Relaxed structures: Mg2Cd2SeTe3

A uniaxial stress strained Mg2Cd2SeTe3 along [001]. Positive strain is tensile. Indices refer to the conventional cell of the ordered crystal (Amm2). On the tetragonal axes of the simpler crystal in which Se and Te aren't told apart, [001] is of the type <001>. The atoms and the rest of the lattice relaxed, so that the only stress is the imposed one.

Mg2Cd2SeTe3 (Amm2), -1% uniaxial strain along [001], relaxed in PBE (Quantum ESPRESSO):
{"group": "Amm2", "cell": {"a": 4.585, "b": 9.18, "c": 12.723}, "sites": [["Cd", "4e", 0.5, 0.2407, 0.7545], ["Mg", "2a", 0, 0, 0.5023], ["Mg", "2a", 0, 0, 0.9871], ["Se", "2b", 0.5, 0, 0.88], ["Te", "2b", 0.5, 0, 0.3788], ["Te", "4d", 0, 0.2467, 0.1214]]}

Mg2Cd2SeTe3 (Amm2), +1% uniaxial strain along [001], relaxed in PBE (Quantum ESPRESSO):
{"group": "Amm2", "cell": {"a": 4.549, "b": 9.109, "c": 12.98}, "sites": [["Cd", "4e", 0.5, 0.241, 0.7544], ["Mg", "2a", 0, 0, 0.5026], ["Mg", "2a", 0, 0, 0.9871], ["Se", "2b", 0.5, 0, 0.8795], ["Te", "2b", 0.5, 0, 0.3788], ["Te", "4d", 0, 0.2464, 0.1217]]}

Mg2Cd2SeTe3 (Amm2), +2% uniaxial strain along [001], relaxed in PBE (Quantum ESPRESSO):
{"group": "Amm2", "cell": {"a": 4.532, "b": 9.073, "c": 13.109}, "sites": [["Cd", "4e", 0.5, 0.2411, 0.7543], ["Mg", "2a", 0, 0, 0.5027], ["Mg", "2a", 0, 0, 0.9871], ["Se", "2b", 0.5, 0, 0.8793], ["Te", "2b", 0.5, 0, 0.3788], ["Te", "4d", 0, 0.2463, 0.1218]]}

Mg2Cd2SeTe3 (Amm2), +2% uniaxial strain along [001], other dimensions held, relaxed in PBE (Quantum ESPRESSO):
{"group": "Amm2", "cell": {"a": 4.567, "b": 9.143, "c": 13.109}, "sites": [["Cd", "4e", 0.5, 0.2411, 0.7543], ["Mg", "2a", 0, 0, 0.5024], ["Mg", "2a", 0, 0, 0.9874], ["Se", "2b", 0.5, 0, 0.8793], ["Te", "2b", 0.5, 0, 0.3787], ["Te", "4d", 0, 0.2467, 0.1218]]}
